Relaxed structures: CaMgP

Films of CaMgP with (100) faces were cut to different thicknesses. Each has the bulk's composition, and bare surfaces. Indices refer to the conventional cell of the ordered crystal (I4/mmm). The in-plane lattice was held at the bulk's, and all atoms relaxed.

CaMgP (I4/mmm), relaxed in PBEsol (VASP):
{"group": "I4/mmm", "cell": {"a": 4.096, "c": 14.842}, "sites": [["Ca", "4e", 0, 0, 0.1728], ["Mg", "4c", 0, 0.5, 0], ["P", "4e", 0, 0, 0.3713]]}

CaMgP (I4/mmm), relaxed in LDA (our DFT code):
{"group": "I4/mmm", "cell": {"a": 4.043, "c": 14.65}, "sites": [["Ca", "4e", 0, 0, 0.1729], ["Mg", "4c", 0, 0.5, 0], ["P", "4e", 0, 0, 0.371]]}

CaMgP (I4/mmm), relaxed in r2SCAN+D4 (our DFT code):
{"group": "I4/mmm", "cell": {"a": 4.117, "c": 14.901}, "sites": [["Ca", "4e", 0, 0, 0.1722], ["Mg", "4c", 0, 0.5, 0], ["P", "4e", 0, 0, 0.3715]]}

The (100) surface of CaMgP (I4/mmm), 4.1 Å film, relaxed in r2SCAN (our DFT code):
12
Lattice="14.9444 0 0 0 4.1282 0 0 0 15.047" pbc="T T F"
Mg 7.472 0 5.882
Ca 4.593 2.064 6.323
Ca 10.352 2.064 6.323
Mg 0 0 6.94
P 1.812 2.064 7.201
P 13.132 2.064 7.201
P 5.66 0 7.847
P 9.284 0 7.847
Mg 7.472 2.064 8.107
Ca 2.88 0 8.724
Ca 12.065 0 8.724
Mg 0 2.064 9.165

The (100) surface of CaMgP (I4/mmm), 4.1 Å film, relaxed in PBEsol (VASP):
12
Lattice="14.8419 0 0 0 4.0962 0 0 0 15.047" pbc="T T F"
Mg 7.421 0 5.857
Ca 4.562 2.048 6.327
Ca 10.28 2.048 6.327
Mg 0 0 6.94
P 1.798 2.048 7.2
P 13.044 2.048 7.2
P 5.623 0 7.847
P 9.219 0 7.847
Mg 7.421 2.048 8.107
Ca 2.859 0 8.72
Ca 11.983 0 8.72
Mg 0 2.048 9.19

The (100) surface of CaMgP (I4/mmm), 4.1 Å film, relaxed in LDA (our DFT code):
12
Lattice="14.6492 0 0 0 4.0426 0 0 0 15.047" pbc="T T F"
Mg 7.325 0 5.862
Ca 4.498 2.021 6.334
Ca 10.152 2.021 6.334
Mg 0 0 6.944
P 1.777 2.021 7.213
P 12.872 2.021 7.213
P 5.548 0 7.834
P 9.102 0 7.834
Mg 7.325 2.021 8.103
Ca 2.827 0 8.713
Ca 11.822 0 8.713
Mg 0 2.021 9.185

The (100) surface of CaMgP (I4/mmm), 4.1 Å film, relaxed in r2SCAN+D4 (our DFT code):
12
Lattice="14.9012 0 0 0 4.1168 0 0 0 15.047" pbc="T T F"
Mg 7.451 0 5.881
Ca 4.577 2.058 6.319
Ca 10.324 2.058 6.319
Mg 0 0 6.935
P 1.807 2.058 7.2
P 13.095 2.058 7.2
P 5.644 0 7.847
P 9.257 0 7.847
Mg 7.451 2.058 8.112
Ca 2.873 0 8.728
Ca 12.028 0 8.728
Mg 0 2.058 9.166

The (100) surface of CaMgP (I4/mmm), 6.1 Å film, relaxed in r2SCAN (our DFT code):
18
Lattice="14.9444 0 0 0 4.1282 0 0 0 17.094" pbc="T T F"
Mg 0 0 6.143
Mg 7.472 0 6.414
P 1.799 2.064 6.581
Ca 4.65 2.064 6.563
Ca 10.295 2.064 6.563
P 13.145 2.064 6.581
Ca 2.468 0 8.547
P 5.462 0 8.547
P 9.482 0 8.547
Ca 12.477 0 8.547
Mg 0 2.064 8.547
Mg 7.472 2.064 8.547
P 1.799 2.064 10.513
Ca 4.65 2.064 10.531
Ca 10.295 2.064 10.531
P 13.145 2.064 10.513
Mg 7.472 0 10.68
Mg 0 0 10.951

The (100) surface of CaMgP (I4/mmm), 6.1 Å film, relaxed in PBEsol (VASP):
18
Lattice="14.8419 0 0 0 4.0962 0 0 0 17.094" pbc="T T F"
Mg 0 0 6.15
Mg 7.421 0 6.401
P 1.785 2.048 6.584
Ca 4.62 2.048 6.581
Ca 10.222 2.048 6.581
P 13.057 2.048 6.584
Ca 2.454 0 8.547
P 5.418 0 8.547
P 9.424 0 8.547
Ca 12.388 0 8.547
Mg 0 2.048 8.547
Mg 7.421 2.048 8.547
P 1.785 2.048 10.51
Ca 4.62 2.048 10.513
Ca 10.222 2.048 10.513
P 13.057 2.048 10.51
Mg 7.421 0 10.693
Mg 0 0 10.944

The (100) surface of CaMgP (I4/mmm), 6.1 Å film, relaxed in LDA (our DFT code):
18
Lattice="14.6492 0 0 0 4.0426 0 0 0 17.094" pbc="T T F"
Mg 0 0 6.169
Mg 7.325 0 6.421
P 1.768 2.021 6.611
Ca 4.57 2.021 6.606
Ca 10.079 2.021 6.606
P 12.881 2.021 6.611
Ca 2.43 0 8.547
P 5.346 0 8.547
P 9.303 0 8.547
Ca 12.219 0 8.547
Mg 0 2.021 8.547
Mg 7.325 2.021 8.547
P 1.768 2.021 10.483
Ca 4.57 2.021 10.488
Ca 10.079 2.021 10.488
P 12.881 2.021 10.483
Mg 7.325 0 10.673
Mg 0 0 10.925

The (100) surface of CaMgP (I4/mmm), 6.1 Å film, relaxed in r2SCAN+D4 (our DFT code):
18
Lattice="14.9012 0 0 0 4.1168 0 0 0 17.094" pbc="T T F"
Mg 0 0 6.146
Mg 7.451 0 6.416
P 1.794 2.058 6.584
Ca 4.637 2.058 6.561
Ca 10.264 2.058 6.561
P 13.107 2.058 6.584
Ca 2.464 0 8.547
P 5.456 0 8.547
P 9.445 0 8.547
Ca 12.438 0 8.547
Mg 0 2.058 8.547
Mg 7.451 2.058 8.547
P 1.794 2.058 10.51
Ca 4.637 2.058 10.533
Ca 10.264 2.058 10.533
P 13.107 2.058 10.51
Mg 7.451 0 10.678
Mg 0 0 10.948

The (100) surface of CaMgP (I4/mmm), 8.2 Å film, relaxed in r2SCAN (our DFT code):
24
Lattice="14.9444 0 0 0 4.1282 0 0 0 19.141" pbc="T T F"
Mg 7.472 0 6.286
Ca 4.591 2.064 6.431
Ca 10.354 2.064 6.431
Mg 0 0 6.461
P 1.827 2.064 6.772
P 13.118 2.064 6.772
P 5.533 0 8.188
P 9.411 0 8.188
Mg 7.472 2.064 8.425
Ca 2.523 0 8.628
Ca 12.422 0 8.628
Mg 0 2.064 8.608
Mg 7.472 0 10.533
Ca 4.949 2.064 10.513
Ca 9.995 2.064 10.513
Mg 0 0 10.716
P 1.939 2.064 10.953
P 13.005 2.064 10.953
P 5.645 0 12.369
P 9.299 0 12.369
Ca 2.881 0 12.71
Ca 12.063 0 12.71
Mg 7.472 2.064 12.68
Mg 0 2.064 12.855

The (100) surface of CaMgP (I4/mmm), 8.2 Å film, relaxed in PBEsol (VASP):
24
Lattice="14.8419 0 0 0 4.0962 0 0 0 19.141" pbc="T T F"
Mg 7.421 0 6.27
Mg 0 0 6.489
Ca 4.557 2.048 6.453
Ca 10.285 2.048 6.453
P 1.811 2.048 6.801
P 13.031 2.048 6.801
P 5.491 0 8.203
P 9.351 0 8.203
Mg 7.421 2.048 8.408
Ca 2.516 0 8.651
Ca 12.326 0 8.651
Mg 0 2.048 8.651
Mg 7.421 0 10.49
Ca 4.905 2.048 10.49
Ca 9.937 2.048 10.49
Mg 0 0 10.733
P 1.93 2.048 10.938
P 12.912 2.048 10.938
P 5.61 0 12.34
P 9.232 0 12.34
Ca 2.864 0 12.688
Ca 11.978 0 12.688
Mg 7.421 2.048 12.652
Mg 0 2.048 12.871

The (100) surface of CaMgP (I4/mmm), 8.2 Å film, relaxed in LDA (our DFT code):
24
Lattice="14.6492 0 0 0 4.0426 0 0 0 19.141" pbc="T T F"
Mg 7.325 0 6.304
Mg 0 0 6.525
Ca 4.502 2.021 6.492
Ca 10.147 2.021 6.492
P 1.792 2.021 6.848
P 12.857 2.021 6.848
P 5.415 0 8.226
P 9.234 0 8.226
Mg 7.325 2.021 8.415
Ca 2.488 0 8.674
Ca 12.161 0 8.674
Mg 0 2.021 8.674
Mg 7.325 0 10.467
Ca 4.836 2.021 10.467
Ca 9.813 2.021 10.467
Mg 0 0 10.726
P 1.909 2.021 10.915
P 12.74 2.021 10.915
P 5.533 0 12.293
P 9.116 0 12.293
Ca 2.823 0 12.649
Ca 11.826 0 12.649
Mg 7.325 2.021 12.616
Mg 0 2.021 12.837

The (100) surface of CaMgP (I4/mmm), 8.2 Å film, relaxed in r2SCAN+D4 (our DFT code):
24
Lattice="14.9012 0 0 0 4.1168 0 0 0 19.141" pbc="T T F"
Mg 7.451 0 6.288
Ca 4.579 2.058 6.433
Ca 10.322 2.058 6.433
Mg 0 0 6.466
P 1.822 2.058 6.778
P 13.079 2.058 6.778
P 5.519 0 8.195
P 9.382 0 8.195
Mg 7.451 2.058 8.427
Ca 2.518 0 8.633
Ca 12.383 0 8.633
Mg 0 2.058 8.613
Mg 7.451 0 10.528
Ca 4.933 2.058 10.508
Ca 9.969 2.058 10.508
Mg 0 0 10.715
P 1.932 2.058 10.946
P 12.969 2.058 10.946
P 5.628 0 12.363
P 9.273 0 12.363
Ca 2.871 0 12.708
Ca 12.03 0 12.708
Mg 7.451 2.058 12.675
Mg 0 2.058 12.853

The (100) surface of CaMgP (I4/mmm), 10.2 Å film, relaxed in r2SCAN (our DFT code):
30
Lattice="14.9444 0 0 0 4.1282 0 0 0 21.188" pbc="T T F"
Mg 0 0 6.229
Mg 7.472 0 6.338
Ca 4.666 2.064 6.496
Ca 10.279 2.064 6.496
P 1.852 2.064 6.569
P 13.093 2.064 6.569
Mg 0 2.064 8.441
Ca 2.494 0 8.491
P 5.562 0 8.452
P 9.382 0 8.452
Ca 12.45 0 8.491
Mg 7.472 2.064 8.501
Mg 0 0 10.594
Mg 7.472 0 10.594
P 1.917 2.064 10.594
Ca 4.81 2.064 10.594
Ca 10.134 2.064 10.594
P 13.028 2.064 10.594
Ca 2.494 0 12.697
P 5.562 0 12.736
P 9.382 0 12.736
Ca 12.45 0 12.697
Mg 0 2.064 12.747
Mg 7.472 2.064 12.687
P 1.852 2.064 14.619
P 13.093 2.064 14.619
Ca 4.666 2.064 14.692
Ca 10.279 2.064 14.692
Mg 7.472 0 14.85
Mg 0 0 14.959

The (100) surface of CaMgP (I4/mmm), 10.2 Å film, relaxed in PBEsol (VASP):
30
Lattice="14.8419 0 0 0 4.0962 0 0 0 21.188" pbc="T T F"
Mg 0 0 6.244
Mg 7.421 0 6.324
Ca 4.641 2.048 6.532
Ca 10.2 2.048 6.532
P 1.834 2.048 6.594
P 13.008 2.048 6.594
Ca 2.493 0 8.507
P 5.515 0 8.469
P 9.327 0 8.469
Ca 12.349 0 8.507
Mg 0 2.048 8.466
Mg 7.421 2.048 8.498
Mg 0 0 10.594
Mg 7.421 0 10.594
P 1.895 2.048 10.594
Ca 4.777 2.048 10.594
Ca 10.064 2.048 10.594
P 12.947 2.048 10.594
Ca 2.493 0 12.681
P 5.515 0 12.719
P 9.327 0 12.719
Ca 12.349 0 12.681
Mg 0 2.048 12.722
Mg 7.421 2.048 12.69
P 1.834 2.048 14.594
P 13.008 2.048 14.594
Ca 4.641 2.048 14.657
Ca 10.2 2.048 14.657
Mg 0 0 14.944
Mg 7.421 0 14.864

The (100) surface of CaMgP (I4/mmm), 10.2 Å film, relaxed in LDA (our DFT code):
30
Lattice="14.6492 0 0 0 4.0426 0 0 0 21.188" pbc="T T F"
Mg 0 0 6.287
Mg 7.325 0 6.373
P 1.815 2.021 6.647
Ca 4.59 2.021 6.587
Ca 10.059 2.021 6.587
P 12.834 2.021 6.647
Ca 2.466 0 8.535
P 5.438 0 8.5
P 9.211 0 8.5
Ca 12.183 0 8.535
Mg 0 2.021 8.494
Mg 7.325 2.021 8.524
Mg 0 0 10.594
Mg 7.325 0 10.594
P 1.873 2.021 10.594
Ca 4.718 2.021 10.594
Ca 9.931 2.021 10.594
P 12.776 2.021 10.594
Ca 2.466 0 12.653
P 5.438 0 12.688
P 9.211 0 12.688
Ca 12.183 0 12.653
Mg 0 2.021 12.694
Mg 7.325 2.021 12.664
P 1.815 2.021 14.541
P 12.834 2.021 14.541
Ca 4.59 2.021 14.601
Ca 10.059 2.021 14.601
Mg 7.325 0 14.815
Mg 0 0 14.901

The (100) surface of CaMgP (I4/mmm), 10.2 Å film, relaxed in r2SCAN+D4 (our DFT code):
30
Lattice="14.9012 0 0 0 4.1168 0 0 0 21.188" pbc="T T F"
Mg 0 0 6.235
Mg 7.451 0 6.343
Ca 4.658 2.058 6.502
Ca 10.243 2.058 6.502
P 1.847 2.058 6.579
P 13.054 2.058 6.579
Mg 0 2.058 8.448
Ca 2.493 0 8.498
P 5.544 0 8.461
P 9.357 0 8.461
Ca 12.408 0 8.498
Mg 7.451 2.058 8.505
Mg 0 0 10.594
Mg 7.451 0 10.594
P 1.906 2.058 10.594
Ca 4.798 2.058 10.594
Ca 10.104 2.058 10.594
P 12.995 2.058 10.594
Ca 2.493 0 12.691
P 5.544 0 12.727
P 9.357 0 12.727
Ca 12.408 0 12.691
Mg 0 2.058 12.74
Mg 7.451 2.058 12.683
P 1.847 2.058 14.609
P 13.054 2.058 14.609
Ca 4.658 2.058 14.686
Ca 10.243 2.058 14.686
Mg 7.451 0 14.845
Mg 0 0 14.953
